Computed properties of SrZrPd2Sb2 (R3m)

The starting structure is that of YPtBi (F-43m), with Pt replaced by Pd and Y replaced by equal parts of Sr and Zr and Bi replaced by Sb in one ordered arrangement.

Structure relaxed by PBEsol in the program VASP. Relaxed separately: the machine-learned potential SevenNet-0.

Computing times, on virtual CPUs of a shared server
Method | k-points | One run
PBEsol (VASP) | 7×7×7 | not given
SCAN (GPAW) | 7×7×7 | 21 min on 4 CPUs
SevenNet-0 | n/a | under 1 s on 1 CPU
One run is the wall time to compute the 6-atom cell from scratch, at fixed geometry with those k-points, plus any analysis of its bands, orbitals and charges, which differs between methods.

The crystal is trigonal (R3m). Its primitive cell in extended XYZ format, in Å:
6
Lattice="-4.5475 0 0 2.2738 -3.9383 0 0 -2.6255 7.93" pbc="T T T"
Sr -2.274 -3.938 5.89
Zr 0 -2.626 1.942
Pd 0 -5.251 7.316
Pd -2.274 -3.938 2.792
Sb -2.274 -3.938 0.101
Sb -2.274 -1.313 3.766

At 0 K, PBEsol finds no imaginary vibration at the zone centre.

Property | PBEsol | SevenNet-0
Formation energy (eV/atom) | −0.869 | −0.867
Bulk modulus (GPa) | 74 | 58
Shear modulus (GPa) | 37 | 19